Crystal record: Pb3MgS4 (Cmmm)

This crystal was modelled from Ca3MgO4 (Cmmm) by replacing O by S, then replacing Ca by Pb.

Structure relaxed by HSE06 in the program VASP. Also run on that structure: G0W0@r2SCAN (VASP). Relaxed separately: r2SCAN (VASP).

Computing times, on virtual CPUs of a shared Intel Xeon server
Method | k-points | One run
HSE06 (VASP) | 2×2×4 | 5.1 min on 4 CPUs
r2SCAN (VASP) | 4×4×6 | 3.4 min on 2 CPUs
mBJ (VASP) | 4×4×6 | 3.6 min on 1 CPU
LMBJ (VASP) | 4×4×6 | 4.3 min on 1 CPU
PBE0 (VASP) | 2×2×4 | 2.2 min on 6 CPUs
G0W0@r2SCAN (VASP) | 3×3×4 | 44 min on 16 CPUs
evGW0@PBEsol (VASP) | 2×2×4 | 18 min on 16 CPUs
G0W0+BSE (VASP) | 4×4×7 | 23 min on 16 CPUs
One run is the wall time to compute the 8-atom cell from scratch, at fixed geometry with those k-points, plus any analysis of its bands, orbitals and charges, which differs between methods. Semilocal runs correct the energies, forces and stresses of HSE06 (VASP) for a coarse k-mesh, and a single run's time leaves them out. The time of a method with +BSE in its name includes its semilocal bands and screening, but not the run whose gap it borrows.

The G0W0@r2SCAN k-mesh misses a band edge, which was reached by a step of 0.30 eV along the r2SCAN bands. Spin-orbit coupling is left out of the properties listed below, though the crystal holds Pb. The formation energy's elemental references include the S8 molecule. Optical values are for the mean permittivity over polarisations, from direct transitions, broadened by 0.1 eV or more, and lack excitons, local fields and phonons. They have a k-mesh of their own (8×8×10), which can leave them a few per cent off. For G0W0@r2SCAN they come from the transitions of r2SCAN, all moved by the difference between the direct gaps, which can jump by a few tenths of an eV where that gap changes its k-point or its bands. For HSE06 they come from its own bands, often on a coarser mesh. The onset of absorption is not the band gap. In tests on known crystals, it was typically 23% too low in PBEsol and 8% too low in r2SCAN, but 9% too high with the hybrid HSE06. The HSE06 k-mesh is coarse, which can put its gap about 0.1 eV off.

The crystal is orthorhombic (Cmmm). Its primitive cell in POSCAR format:
Pb3MgS4
1.0
4.115 -5.7881 0
4.115 5.7881 0
0 0 4.0898
S Mg Pb
4 1 3
Direct
0.2736 0.2736 0.5
0.7264 0.7264 0.5
0.7352 0.2648 0
0.2648 0.7352 0
0.5 0.5 0
0 0 0
0 0.5 0.5
0.5 0 0.5

Property | HSE06 | G0W0@r2SCAN | r2SCAN
Band gap (eV) | 0.77 | 0.94 | 0.58
Formation energy (eV/atom) | −0.732 | n/a | −0.855
Volume per atom (Å³) | 24.35 | n/a | 24.47
Onset of strong absorption (10 per μm), in eV | 2.47 | 2.47 | 2.17

In HSE06 the gap is nearly direct; the valence edge is mainly S p and Pb s; the conduction edge is mainly Pb p and S s. The self-consistent evGW0@PBEsol in the program VASP gives a band gap of 0.76 eV. PBEsol in the program VASP disagrees on the band gap, giving 0.12 eV. PBE0 typically makes a semiconductor's gap 0.5 eV too wide. The hybrid PBE0 in the program VASP disagrees on the band gap, giving 1.38 eV.

At 0 K, PBEsol in the program VASP finds no imaginary vibration at the zone centre, though the machine-learned potential MACE-MPA-0 finds a vibration that is very soft or unstable.